Relaxed structures: Sc2C

In Sc2C, one Sc atom in 18 was replaced by V or Au. All runs used one cell of 27 atoms, in which the atoms and the lattice relaxed.

V substituting for Sc in Sc2C (P-3m1), 1 in 18, relaxed in r2SCAN:
{"group": "R3m", "cell": {"a": 9.892, "c": 16.809}, "sites": [["C", "9b", 0.2061, 0.103, 0.1081], ["C", "9b", 0.221, 0.1105, 0.4433], ["C", "9b", 0.222, 0.444, 0.4442], ["Sc", "3a", 0, 0, 0.37], ["Sc", "3a", 0, 0, 0.7038], ["Sc", "9b", 0.1061, 0.5531, 0.8533], ["Sc", "9b", 0.1106, 0.5553, 0.5172], ["Sc", "9b", 0.1109, 0.5554, 0.1833], ["Sc", "18c", 0.0021, 0.3309, 0.037], ["V", "3a", 0, 0, 0.0561]]}

V substituting for Sc in Sc2C (P-3m1), 1 in 18, relaxed in PBEsol:
{"group": "R3m", "cell": {"a": 9.785, "c": 16.687}, "sites": [["C", "9b", 0.207, 0.1035, 0.1088], ["C", "9b", 0.221, 0.1105, 0.4432], ["C", "9b", 0.2219, 0.4439, 0.4438], ["Sc", "3a", 0, 0, 0.3698], ["Sc", "3a", 0, 0, 0.7036], ["Sc", "9b", 0.1059, 0.553, 0.8533], ["Sc", "9b", 0.1104, 0.5552, 0.5171], ["Sc", "9b", 0.1108, 0.5554, 0.1834], ["Sc", "18c", 0.002, 0.3307, 0.037], ["V", "3a", 0, 0, 0.0558]]}

Au substituting for Sc in Sc2C (P-3m1), 1 in 18, relaxed in r2SCAN:
{"group": "R3m", "cell": {"a": 9.93, "c": 16.717}, "sites": [["Au", "3a", 0, 0, 0.0292], ["C", "9b", 0.217, 0.4339, 0.782], ["C", "9b", 0.2221, 0.4442, 0.1097], ["C", "9b", 0.2222, 0.4443, 0.4464], ["Sc", "3a", 0, 0, 0.3683], ["Sc", "3a", 0, 0, 0.7053], ["Sc", "9b", 0.1093, 0.2185, 0.1824], ["Sc", "9b", 0.1097, 0.2194, 0.8543], ["Sc", "9b", 0.1107, 0.2214, 0.5151], ["Sc", "18c", 0.0064, 0.3374, 0.7045]]}

Au substituting for Sc in Sc2C (P-3m1), 1 in 18, relaxed in PBEsol:
{"group": "R3m", "cell": {"a": 9.824, "c": 16.596}, "sites": [["Au", "3a", 0, 0, 0.704], ["C", "9b", 0.2176, 0.4352, 0.4482], ["C", "9b", 0.2219, 0.4438, 0.7765], ["C", "9b", 0.222, 0.444, 0.1124], ["Sc", "3a", 0, 0, 0.0348], ["Sc", "3a", 0, 0, 0.3713], ["Sc", "9b", 0.1101, 0.2202, 0.5201], ["Sc", "9b", 0.1101, 0.2203, 0.8498], ["Sc", "9b", 0.1106, 0.2212, 0.1818], ["Sc", "18c", 0.0059, 0.3374, 0.3706]]}
